Trigonal SrNiC2O6 from first principles

The starting structure is that of BaMgC2O6 (R-3m), with Mg replaced by Ni, and Ba replaced by Sr.

Method
VASP relaxed the atoms and the lattice in PBE+U, with PBE PAW potentials (C, O, Ni_pv, Sr_sv), a 520 eV cutoff, Gaussian smearing of 0.05 eV, U = 6.2 eV on Ni d and 5×4×3 k-points along the computed cell's own vectors. r2SCAN was run once at that geometry, with no U, from the same starting spins. The spins are collinear and spin–orbit coupling is left out, so no moment has an orbital part. An atom's moment is the part within a sphere round it, so the atoms' moments needn't add up to the cell's. In a test, such moments on V to Ni lay typically 0.2 to 0.4 μB from measured ordered moments. In a test, a search of spin orders like the one below ended with antiparallel spins for three in four known antiferromagnets, and with parallel ones for seven in eight ferromagnets.

Computing times, on virtual CPUs of a shared Intel Xeon server
Method | k-points | Work | Runs | Total CPU time
PBE+U (VASP) | 5×4×3 | 1 cell of 20 atoms, relaxed | 8 | 1.8 h
r2SCAN (VASP) | 5×4×3 | 1 cell of 20 atoms, fixed geometry | 1 | 58 min
A total includes any relaxation, mostly from another method's geometry, and further runs for band edges, spin states, other properties or references, whose cells and meshes can differ.

A machine-learned potential finds that the relaxed structure, once disturbed, distorts and gains about 58 meV per atom or more. The PBE+U formation energy is against the pure elements, each relaxed by the same method but with no U on Ni. It includes the fitted corrections of Wang et al. (2021) that the Materials Project uses: −0.687 eV for each O and −2.541 eV for each Ni. In a test on known compounds, such values lay typically 0.05 eV per atom from measured enthalpies, and over 0.18 in one case of ten. It doesn't show whether the crystal is stable against other compounds.

Results
Property | Method and value
Net spin moment of the 20-atom cell | PBE+U gives 0.00 μB, r2SCAN gives 0.00 μB
Formation energy | PBE+U gives −2.115 eV/atom
Volume | PBE+U gives 11.83 Å³ per atom

In PBE+U the state given has antiparallel spins that cancel, and a gap at the computed k-points. Its spins started with sizes of 3 μB on Ni. The cell was doubled to hold this order. The crystal was first relaxed from a start with parallel spins, and two other patterns of signs were then tried at that geometry. The lower lay 9 meV per atom of Ni below the first state, so it was relaxed in its turn and is the one given. The first had parallel spins, with a net moment of 4.00 μB for this cell. So small a difference leaves the true order open. The relaxation kept the symmetry of the atoms and their starting spins. Any distortions of under 0.02 Å were then averaged out.

Structure
The crystal is trigonal (R-3m). Its 20-atom cell in fractional coordinates:
a, b, c = 4.979, 6.217, 7.965 Å; α, β, γ = 106.25°, 90°, 90°
C 0 0.4866 0.7567
C 0 0.5134 0.2433
C 0.5 0.9866 0.2567
C 0.5 0.0134 0.7433
O 0.7751 0.5682 0.8283
O 0.2249 0.5682 0.8283
O 0.5 0.1567 0.8966
O 0.2249 0.4318 0.1717
O 0.7751 0.4318 0.1717
O 0.5 0.8433 0.1034
O 0.2751 0.0682 0.3283
O 0.7249 0.0682 0.3283
O 0 0.6567 0.3966
O 0.7249 0.9318 0.6717
O 0.2751 0.9318 0.6717
O 0 0.3433 0.6034
Ni 0.5 0.5 0
Ni 0 0 0.5
Sr 0 0 0
Sr 0.5 0.5 0.5

Spin moments in μB, in the same order of atoms:
PBE+U: 0.00 0.00 0.00 0.00 0.02 0.02 0.01 0.02 0.02 0.01 −0.02 −0.02 −0.01 −0.02 −0.02 −0.01 1.82 −1.82 0.00 0.00
r2SCAN: 0.01 0.01 −0.01 −0.01 0.02 0.02 0.02 0.02 0.02 0.02 −0.02 −0.02 −0.02 −0.02 −0.02 −0.02 1.72 −1.72 0.00 0.00